Relaxed structures: ScNiSb

A uniaxial stress strained ScNiSb along [001]. Positive strain is tensile. Indices refer to the conventional cell of the ordered crystal (F-43m). The atoms and the rest of the lattice relaxed, so that the only stress is the imposed one.

ScNiSb (F-43m), relaxed in WC (Quantum ESPRESSO):
{"group": "F-43m", "cell": {"a": 6.038}, "sites": [["Ni", "4c", 0.25, 0.25, 0.25], ["Sb", "4a", 0, 0, 0], ["Sc", "4b", 0, 0, 0.5]]}

ScNiSb (F-43m), -2.4% uniaxial strain along [001], relaxed in PBEsol (VASP):
{"group": "I-4m2", "cell": {"a": 4.292, "c": 5.891}, "sites": [["Ni", "2c", 0, 0.5, 0.25], ["Sb", "2a", 0, 0, 0], ["Sc", "2b", 0, 0, 0.5]]}

ScNiSb (F-43m), -2.4% uniaxial strain along [001], relaxed in WC (Quantum ESPRESSO):
{"group": "I-4m2", "cell": {"a": 4.295, "c": 5.893}, "sites": [["Ni", "2c", 0, 0.5, 0.25], ["Sb", "2a", 0, 0, 0], ["Sc", "2b", 0, 0, 0.5]]}

ScNiSb (F-43m), -2.4% uniaxial strain along [001], relaxed in LDA (CP2K):
{"group": "I-4m2", "cell": {"a": 4.245, "c": 5.826}, "sites": [["Ni", "2c", 0, 0.5, 0.25], ["Sb", "2a", 0, 0, 0], ["Sc", "2b", 0, 0, 0.5]]}

ScNiSb (F-43m), -1.2% uniaxial strain along [001], relaxed in PBEsol (VASP):
{"group": "I-4m2", "cell": {"a": 4.28, "c": 5.963}, "sites": [["Ni", "2c", 0, 0.5, 0.25], ["Sb", "2a", 0, 0, 0], ["Sc", "2b", 0, 0, 0.5]]}

ScNiSb (F-43m), -1.2% uniaxial strain along [001], relaxed in WC (Quantum ESPRESSO):
{"group": "I-4m2", "cell": {"a": 4.28, "c": 5.965}, "sites": [["Ni", "2d", 0, 0.5, 0.75], ["Sb", "2a", 0, 0, 0], ["Sc", "2b", 0, 0, 0.5]]}

ScNiSb (F-43m), -1.2% uniaxial strain along [001], relaxed in LDA (CP2K):
{"group": "I-4m2", "cell": {"a": 4.232, "c": 5.897}, "sites": [["Ni", "2d", 0, 0.5, 0.75], ["Sb", "2a", 0, 0, 0], ["Sc", "2b", 0, 0, 0.5]]}

ScNiSb (F-43m), +1.2% uniaxial strain along [001], relaxed in PBEsol (VASP):
{"group": "I-4m2", "cell": {"a": 4.257, "c": 6.108}, "sites": [["Ni", "2c", 0, 0.5, 0.25], ["Sb", "2a", 0, 0, 0], ["Sc", "2b", 0, 0, 0.5]]}

ScNiSb (F-43m), +1.2% uniaxial strain along [001], relaxed in WC (Quantum ESPRESSO):
{"group": "I-4m2", "cell": {"a": 4.257, "c": 6.11}, "sites": [["Ni", "2c", 0, 0.5, 0.25], ["Sb", "2a", 0, 0, 0], ["Sc", "2b", 0, 0, 0.5]]}

ScNiSb (F-43m), +1.2% uniaxial strain along [001], relaxed in LDA (CP2K):
{"group": "I-4m2", "cell": {"a": 4.209, "c": 6.041}, "sites": [["Ni", "2c", 0, 0.5, 0.25], ["Sb", "2a", 0, 0, 0], ["Sc", "2b", 0, 0, 0.5]]}

ScNiSb (F-43m), +2.4% uniaxial strain along [001], relaxed in PBEsol (VASP):
{"group": "I-4m2", "cell": {"a": 4.246, "c": 6.181}, "sites": [["Ni", "2c", 0, 0.5, 0.25], ["Sb", "2a", 0, 0, 0], ["Sc", "2b", 0, 0, 0.5]]}

ScNiSb (F-43m), +2.4% uniaxial strain along [001], relaxed in WC (Quantum ESPRESSO):
{"group": "I-4m2", "cell": {"a": 4.246, "c": 6.183}, "sites": [["Ni", "2c", 0, 0.5, 0.25], ["Sb", "2a", 0, 0, 0], ["Sc", "2b", 0, 0, 0.5]]}

ScNiSb (F-43m), +2.4% uniaxial strain along [001], relaxed in LDA (CP2K):
{"group": "I-4m2", "cell": {"a": 4.198, "c": 6.112}, "sites": [["Ni", "2c", 0, 0.5, 0.25], ["Sb", "2a", 0, 0, 0], ["Sc", "2b", 0, 0, 0.5]]}

ScNiSb (F-43m), +2.4% uniaxial strain along [001], other dimensions held, relaxed in PBEsol (VASP):
{"group": "I-4m2", "cell": {"a": 4.268, "c": 6.181}, "sites": [["Ni", "2c", 0, 0.5, 0.25], ["Sb", "2a", 0, 0, 0], ["Sc", "2b", 0, 0, 0.5]]}

ScNiSb (F-43m), +2.4% uniaxial strain along [001], other dimensions held, relaxed in WC (Quantum ESPRESSO):
{"group": "I-4m2", "cell": {"a": 4.269, "c": 6.183}, "sites": [["Ni", "2c", 0, 0.5, 0.25], ["Sb", "2a", 0, 0, 0], ["Sc", "2b", 0, 0, 0.5]]}

ScNiSb (F-43m), +2.4% uniaxial strain along [001], other dimensions held, relaxed in LDA (CP2K):
{"group": "I-4m2", "cell": {"a": 4.221, "c": 6.112}, "sites": [["Ni", "2c", 0, 0.5, 0.25], ["Sb", "2a", 0, 0, 0], ["Sc", "2b", 0, 0, 0.5]]}
